Relaxed structures: Hf4AgCu

In Hf4AgCu, a fraction x of the Cu atoms was replaced by Ni. Every composition used one cell of 12 atoms with 2 of these sites, and the atoms and the lattice relaxed.

Hf4AgCu (P4/mmm), relaxed in MS-B86bl (VASP):
{"group": "P4/mmm", "cell": {"a": 3.176, "c": 11.473}, "sites": [["Ag", "1a", 0, 0, 0], ["Cu", "1d", 0.5, 0.5, 0.5], ["Hf", "2g", 0, 0, 0.3506], ["Hf", "2h", 0.5, 0.5, 0.1718]]}

Hf4AgCu (P4/mmm), relaxed in vdW-DF-cx (SIESTA):
{"group": "P4/mmm", "cell": {"a": 3.166, "c": 11.443}, "sites": [["Ag", "1a", 0, 0, 0], ["Cu", "1d", 0.5, 0.5, 0.5], ["Hf", "2g", 0, 0, 0.3511], ["Hf", "2h", 0.5, 0.5, 0.1722]]}

Hf8Ag2CuNi (I4/mmm), relaxed in PBEsol (our DFT code):
{"group": "I4/mmm", "cell": {"a": 4.452, "c": 22.763}, "sites": [["Ag", "4d", 0, 0.5, 0.25], ["Cu", "2a", 0, 0, 0], ["Hf", "4e", 0, 0, 0.1634], ["Hf", "4e", 0, 0, 0.3362], ["Hf", "8g", 0, 0.5, 0.0732], ["Ni", "2b", 0, 0, 0.5]]}

Hf8Ag2CuNi (I4/mmm), relaxed in MS-B86bl (VASP):
{"group": "I4/mmm", "cell": {"a": 4.474, "c": 22.867}, "sites": [["Ag", "4d", 0, 0.5, 0.25], ["Cu", "2a", 0, 0, 0], ["Hf", "4e", 0, 0, 0.1632], ["Hf", "4e", 0, 0, 0.3363], ["Hf", "8g", 0, 0.5, 0.0733], ["Ni", "2b", 0, 0, 0.5]]}

Hf8Ag2CuNi (I4/mmm), relaxed in HSE06 (our DFT code):
{"group": "I4/mmm", "cell": {"a": 4.5, "c": 23.242}, "sites": [["Ag", "4d", 0, 0.5, 0.25], ["Cu", "2a", 0, 0, 0], ["Hf", "4e", 0, 0, 0.1625], ["Hf", "4e", 0, 0, 0.3368], ["Hf", "8g", 0, 0.5, 0.0738], ["Ni", "2b", 0, 0, 0.5]]}

Hf8Ag2CuNi (I4/mmm), relaxed in vdW-DF-cx (SIESTA):
{"group": "I4/mmm", "cell": {"a": 4.465, "c": 22.797}, "sites": [["Ag", "4d", 0, 0.5, 0.25], ["Cu", "2a", 0, 0, 0], ["Hf", "4e", 0, 0, 0.1632], ["Hf", "4e", 0, 0, 0.3365], ["Hf", "8g", 0, 0.5, 0.0732], ["Ni", "2b", 0, 0, 0.5]]}
